Relaxed structures from a DFT study of Sb on P's site in AlP (F-43m)

They can include metastable forms and reference structures, such as a clean host or a free molecule. Learned potentials proposed many of the starting structures, and made any amorphous part.

A periodic cell (Al27P26Sb, charge +2), relaxed in DD-RSH-CAM:
54
Lattice="-8.2175 0 8.2175 0 8.2175 8.2175 -8.2175 8.2175 0" pbc="T T T"
Al -8.194 5.46 2.736
Al -2.741 5.48 2.756
Al -0.201 2.938 2.917
Al -5.281 8.08 2.939
P -4.109 4.104 4.104
P -6.856 6.825 4.136
P -9.608 9.538 4.136
Al -2.737 2.77 5.477
Al -10.954 5.48 5.478
Al -5.46 5.478 5.476
Al -0.019 5.478 5.479
Al -8.192 8.211 5.517
Al -2.737 8.197 5.477
Al -5.468 10.945 5.519
P -6.886 4.138 6.81
P -9.589 6.849 6.843
P -12.297 9.538 6.823
P -4.11 6.846 6.852
P -6.84 9.589 6.862
P -9.575 12.317 6.855
Al -5.301 2.939 8.009
Al -0.206 8.089 8.002
Al -8.212 5.512 8.22
Al -2.733 5.478 8.19
Al -10.917 8.213 8.239
Al -5.477 8.215 8.22
Al -8.204 10.949 8.227
Al -2.78 10.953 8.213
Al -5.48 13.678 8.235
P -9.62 4.136 9.545
P -12.299 6.828 9.573
P -6.847 6.858 9.585
Sb -15.042 9.525 9.607
P -9.57 9.589 9.591
P -4.121 9.591 9.582
P -12.299 12.339 9.626
P -6.843 12.321 9.588
P -9.6 15.051 9.612
Al -5.484 5.511 10.949
Al -2.779 8.219 10.941
Al -8.213 8.215 10.954
Al -10.912 10.945 10.965
Al -5.479 10.953 10.952
P -9.579 6.846 12.322
P -6.849 9.591 12.31
P -9.584 12.348 12.322
P -12.322 15.061 12.327
P -12.272 9.621 12.376
P -15.025 12.34 12.351
Al -5.491 8.218 13.652
Al -8.218 10.954 13.652
P -9.64 9.632 15.009
P -15.039 15.05 15.047
P -12.328 12.347 15.065

A periodic cell (Al27P26Sb), relaxed in DD-RSH-CAM:
54
Lattice="-8.2175 0 8.2175 0 8.2175 8.2175 -8.2175 8.2175 0" pbc="T T T"
Al -5.474 2.744 2.743
Al -0.106 2.849 2.846
Al -5.365 8.108 2.849
P -4.104 4.114 4.11
P -6.853 6.826 4.135
P -9.611 9.58 4.135
Al -10.955 5.479 5.479
Al -5.478 5.477 5.478
Al -8.211 8.22 5.486
Al -10.953 10.956 5.478
Al -5.477 10.954 5.484
P -6.859 4.137 6.822
P -9.584 6.85 6.847
P -4.104 6.849 6.843
P -12.297 9.582 6.82
P -9.587 12.332 6.846
P -6.844 9.59 6.853
Al -5.367 2.851 8.108
Al -0.109 8.11 8.105
Al -8.211 5.487 8.221
Al -10.946 8.219 8.219
Al -5.471 8.214 8.214
Al -8.218 10.96 8.213
Al -2.744 10.953 8.219
Al -10.954 13.696 8.218
Al -5.476 13.691 8.219
P -9.61 4.138 9.574
P -12.297 6.825 9.579
P -6.845 6.857 9.588
Sb -15.062 9.587 9.585
P -9.581 9.591 9.585
P -4.112 9.591 9.588
P -6.845 12.326 9.584
P -12.295 12.355 9.598
P -9.611 15.041 9.595
Al -10.953 5.478 10.955
Al -5.477 5.484 10.953
Al -8.22 8.214 10.959
Al -2.744 8.219 10.953
Al -10.947 10.953 10.956
Al -8.211 13.689 10.954
P -9.587 6.849 12.328
P -6.845 9.588 12.32
P -9.586 12.331 12.326
P -12.323 15.067 12.325
P -12.299 9.598 12.352
P -15.052 12.355 12.351
Al -10.953 8.22 13.695
Al -5.477 8.219 13.688
Al -8.212 10.954 13.686
Al -16.431 13.695 13.695
P -9.609 9.602 15.038
P -15.055 15.043 15.039
P -12.323 12.329 15.064

A periodic cell (Al27P26Sb, charge +1, net moment 1 μB), relaxed in DD-RSH-CAM:
54
Lattice="-8.2175 0 8.2175 0 8.2175 8.2175 -8.2175 8.2175 0" pbc="T T T"
Al -2.739 5.477 2.747
Al -0.107 2.94 2.852
Al -5.332 8.084 2.878
P -4.116 4.101 4.103
P -6.854 6.817 4.133
P -9.585 9.574 4.111
Al -2.731 2.767 5.473
Al -10.952 5.483 5.476
Al -5.472 5.478 5.476
Al -0.005 5.476 5.479
Al -8.194 8.221 5.489
Al -2.739 8.205 5.479
Al -5.466 10.95 5.491
P -6.876 4.142 6.816
P -9.589 6.866 6.838
P -12.318 9.571 6.84
P -6.837 9.593 6.849
P -4.111 6.843 6.851
P -9.578 12.318 6.856
Al -5.353 2.932 8.088
Al -0.131 8.088 8.069
Al -8.217 5.512 8.214
Al -2.733 5.479 8.21
Al -10.94 8.216 8.234
Al -5.474 8.22 8.217
Al -8.208 10.944 8.224
Al -2.747 10.951 8.208
Al -5.479 13.682 8.22
P -9.617 4.149 9.557
P -12.295 6.815 9.579
P -6.845 6.861 9.586
Sb -15.066 9.536 9.592
P -9.584 9.589 9.592
P -4.107 9.594 9.579
P -6.843 12.321 9.584
P -12.296 12.358 9.616
P -9.608 15.034 9.593
Al -2.743 8.223 10.934
Al -5.482 10.945 10.95
Al -8.207 13.681 10.949
Al -5.472 5.513 10.958
Al -8.217 8.216 10.958
Al -10.94 10.946 10.965
P -9.585 6.846 12.326
P -6.851 9.589 12.323
P -9.585 12.336 12.324
P -12.312 15.085 12.327
P -12.292 9.594 12.358
P -15.032 12.368 12.359
Al -5.491 8.216 13.679
Al -8.224 10.947 13.679
P -9.616 9.595 15.03
P -15.054 15.032 15.034
P -12.32 12.337 15.062

A periodic cell (Al27P26Sb, charge +4), relaxed in DD-RSH-CAM:
54
Lattice="-8.2175 0 8.2175 0 8.2175 8.2175 -8.2175 8.2175 0" pbc="T T T"
Al -8.179 5.448 2.736
Al -2.747 5.485 2.765
Al -0.267 3 2.965
Al -5.24 8.078 2.978
P -4.111 4.099 4.104
P -6.861 6.833 4.129
P -9.596 9.51 4.126
Al -2.737 2.786 5.477
Al -10.953 5.485 5.478
Al -5.456 5.479 5.475
Al -0.034 5.479 5.482
Al -8.182 8.213 5.538
Al -2.736 8.204 5.479
Al -5.467 10.938 5.547
P -6.91 4.123 6.816
P -9.589 6.846 6.845
P -12.307 9.51 6.835
P -4.11 6.845 6.852
P -6.838 9.583 6.87
P -9.568 12.309 6.862
Al -5.248 3.001 7.94
Al -0.259 8.077 7.936
Al -8.209 5.53 8.226
Al -2.729 5.482 8.172
Al -10.895 8.218 8.25
Al -5.481 8.215 8.226
Al -8.192 10.942 8.237
Al -2.808 10.95 8.214
Al -5.482 13.665 8.245
P -9.619 4.124 9.521
P -12.305 6.834 9.561
P -6.848 6.86 9.585
Sb -15.052 9.462 9.621
P -9.56 9.588 9.591
P -4.129 9.589 9.581
P -6.841 12.317 9.589
P -9.576 15.065 9.633
P -12.309 12.312 9.652
Al -5.495 5.526 10.941
Al -2.804 8.223 10.934
Al -5.485 10.949 10.946
Al -8.207 8.218 10.951
Al -10.882 10.936 10.969
P -9.577 6.845 12.321
P -6.85 9.591 12.302
P -15.004 12.314 12.342
P -9.584 12.358 12.319
P -12.324 15.052 12.324
P -12.267 9.638 12.382
Al -5.498 8.221 13.625
Al -8.217 10.952 13.624
P -9.645 9.655 15.002
P -12.328 12.354 15.064
P -15.019 15.057 15.061

A periodic cell (Al27P26Sb, charge +3, net moment 1 μB), relaxed in DD-RSH-CAM:
54
Lattice="-8.2175 0 8.2175 0 8.2175 8.2175 -8.2175 8.2175 0" pbc="T T T"
Al -5.482 5.463 0.018
Al -8.193 5.462 2.733
Al -2.745 5.485 2.76
Al -0.209 2.965 2.927
Al -5.276 8.085 2.945
P -4.11 4.093 4.103
P -6.859 6.82 4.135
P -9.599 9.525 4.126
Al -2.736 2.777 5.478
Al -10.955 5.487 5.478
Al -5.456 5.483 5.472
Al -0.021 5.482 5.484
Al -8.187 8.216 5.52
Al -2.737 8.2 5.477
Al -5.467 10.949 5.521
P -6.89 4.136 6.81
P -9.591 6.849 6.841
P -12.306 9.526 6.832
P -4.109 6.838 6.853
P -6.837 9.585 6.863
P -9.574 12.307 6.857
Al -5.291 2.965 8.001
Al -0.211 8.093 7.996
Al -8.214 5.522 8.218
Al -2.728 5.482 8.188
Al -10.914 8.218 8.244
Al -5.477 8.217 8.22
Al -8.202 10.948 8.229
Al -2.783 10.956 8.212
P -9.621 4.134 9.541
P -12.3 6.823 9.571
P -6.847 6.853 9.585
Sb -15.044 9.504 9.605
P -9.569 9.585 9.594
P -4.122 9.587 9.58
P -12.3 12.336 9.63
P -6.843 12.314 9.588
P -9.599 15.046 9.614
Al -2.782 8.221 10.936
Al -5.482 10.951 10.95
Al -5.482 5.52 10.951
Al -8.212 8.217 10.954
Al -10.909 10.948 10.965
P -9.578 6.838 12.322
P -6.852 9.587 12.31
P -9.584 12.346 12.322
P -12.321 15.062 12.328
P -12.27 9.62 12.378
P -15.021 12.337 12.351
Al -5.496 8.22 13.649
Al -8.219 10.957 13.649
P -9.642 9.63 15.006
P -15.037 15.044 15.048
P -12.328 12.345 15.065
